Relaxed structures: Ca2RhPdZn

In Ca2RhPdZn, a fraction x of the Pd atoms was replaced by Ni. Every composition used one cell of 10 atoms with 2 of these sites, and the atoms and the lattice relaxed.

Ca2RhPdZn (Cm), relaxed in r2SCAN (our DFT code):
{"group": "Cm", "cell": {"a": 7.077, "b": 8.653, "c": 4.138, "beta": 125.64}, "sites": [["Ca", "4b", 0.4995, 0.2006, 0.9997], ["Pd", "2a", 0.2403, 0.5, 0.7408], ["Rh", "2a", 0.2585, 0, 0.2578], ["Zn", "2a", 0.0128, 0, 0.5128]]}

Ca2RhPdZn (Cm), relaxed in PBEsol (our DFT code):
{"group": "Cm", "cell": {"a": 7.011, "b": 8.583, "c": 4.125, "beta": 125.91}, "sites": [["Ca", "4b", 0.4995, 0.2009, 0.9996], ["Pd", "2a", 0.24, 0.5, 0.7405], ["Rh", "2a", 0.2601, 0, 0.2594], ["Zn", "2a", 0.0115, 0, 0.5115]]}

Ca2RhPdZn (Cm), relaxed in HSEsol (our DFT code):
{"group": "Cm", "cell": {"a": 7.06, "b": 8.577, "c": 4.091, "beta": 125.25}, "sites": [["Ca", "4b", 0.4987, 0.2005, 0.9989], ["Pd", "2a", 0.2412, 0.5, 0.7417], ["Rh", "2a", 0.2587, 0, 0.2577], ["Zn", "2a", 0.0134, 0, 0.5134]]}

Ca2RhPdZn (Cm), relaxed in HSE06 (our DFT code):
{"group": "Cm", "cell": {"a": 7.152, "b": 8.68, "c": 4.131, "beta": 125.11}, "sites": [["Ca", "4b", 0.4985, 0.2005, 0.9987], ["Pd", "2a", 0.2407, 0.5, 0.7413], ["Rh", "2a", 0.2585, 0, 0.2575], ["Zn", "2a", 0.0144, 0, 0.5144]]}

Ca4Rh2NiPdZn2 (Cm), relaxed in PBEsol (our DFT code):
{"group": "Cm", "cell": {"a": 6.887, "b": 8.597, "c": 6.898, "beta": 106.39}, "sites": [["Ca", "4b", 0.0003, 0.2989, 0.0021], ["Ca", "4b", 0.4992, 0.2996, 0.4983], ["Ni", "2a", 0.371, 0.5, 0.1281], ["Pd", "2a", 0.3699, 0, 0.6303], ["Rh", "2a", 0.1261, 0, 0.8745], ["Rh", "2a", 0.1405, 0.5, 0.36], ["Zn", "2a", 0.2508, 0, 0.247], ["Zn", "2a", 0.2533, 0.5, 0.7489]]}

Ca4Rh2NiPdZn2 (Cm), relaxed in SOGGA11 (VASP):
{"group": "Cm", "cell": {"a": 7.054, "b": 9.13, "c": 7.066, "beta": 105.43}, "sites": [["Ca", "4b", 0.0003, 0.1989, 0.5004], ["Ca", "4b", 0.4997, 0.1983, 0.001], ["Ni", "2a", 0.3699, 0.5, 0.1299], ["Pd", "2a", 0.3675, 0, 0.6321], ["Rh", "2a", 0.1236, 0, 0.876], ["Rh", "2a", 0.1413, 0.5, 0.3593], ["Zn", "2a", 0.2527, 0.5, 0.7434], ["Zn", "2a", 0.2557, 0, 0.2459]]}

Ca4Rh2NiPdZn2 (Cm), relaxed in HSEsol (our DFT code):
{"group": "Cm", "cell": {"a": 6.942, "b": 8.562, "c": 6.961, "beta": 107.96}, "sites": [["Ca", "4b", 0.0015, 0.299, 0.0027], ["Ca", "4b", 0.4977, 0.3003, 0.4976], ["Ni", "2a", 0.3723, 0.5, 0.1269], ["Pd", "2a", 0.3702, 0, 0.6299], ["Rh", "2a", 0.1268, 0, 0.8746], ["Rh", "2a", 0.1371, 0.5, 0.363], ["Zn", "2a", 0.251, 0, 0.2457], ["Zn", "2a", 0.2548, 0.5, 0.7485]]}

Ca4Rh2NiPdZn2 (Cm), relaxed in HSE06 (our DFT code):
{"group": "Cm", "cell": {"a": 7.035, "b": 8.667, "c": 7.053, "beta": 108.2}, "sites": [["Ca", "4b", 0.0012, 0.299, 0.0026], ["Ca", "4b", 0.4979, 0.3004, 0.4979], ["Ni", "2a", 0.3718, 0.5, 0.1276], ["Pd", "2a", 0.3699, 0, 0.6302], ["Rh", "2a", 0.1266, 0, 0.8747], ["Rh", "2a", 0.1371, 0.5, 0.363], ["Zn", "2a", 0.2517, 0, 0.2453], ["Zn", "2a", 0.2552, 0.5, 0.7478]]}

Ca2RhNiZn (Cm), relaxed in r2SCAN (our DFT code):
{"group": "Cm", "cell": {"a": 6.804, "b": 8.705, "c": 4.12, "beta": 127.17}, "sites": [["Ca", "4b", 0.4988, 0.2007, 0.9987], ["Ni", "2a", 0.2424, 0.5, 0.7428], ["Rh", "2a", 0.2738, 0, 0.2735], ["Zn", "2a", 0.4969, 0.5, 0.4969]]}

Ca2RhNiZn (Cm), relaxed in PBEsol (our DFT code):
{"group": "Cm", "cell": {"a": 6.755, "b": 8.616, "c": 4.104, "beta": 127.31}, "sites": [["Ca", "4b", 0.499, 0.2009, 0.9989], ["Ni", "2a", 0.2423, 0.5, 0.7428], ["Rh", "2a", 0.2735, 0, 0.2732], ["Zn", "2a", 0.4967, 0.5, 0.4968]]}

Ca2RhNiZn (Cm), relaxed in SOGGA11 (VASP):
{"group": "Cm", "cell": {"a": 6.961, "b": 9.16, "c": 4.264, "beta": 127.72}, "sites": [["Ca", "4b", 0.4989, 0.1982, 0.9983], ["Ni", "2a", 0.2359, 0.5, 0.7357], ["Rh", "2a", 0.2713, 0, 0.2715], ["Zn", "2a", 0.0055, 0, 0.5069]]}

Ca2RhNiZn (Cm), relaxed in HSE06 (our DFT code):
{"group": "Cm", "cell": {"a": 6.913, "b": 8.657, "c": 4.101, "beta": 126.24}, "sites": [["Ca", "4b", 0.4994, 0.2006, 0.9994], ["Ni", "2a", 0.2426, 0.5, 0.743], ["Rh", "2a", 0.2697, 0, 0.2693], ["Zn", "2a", 0.4995, 0.5, 0.4996]]}
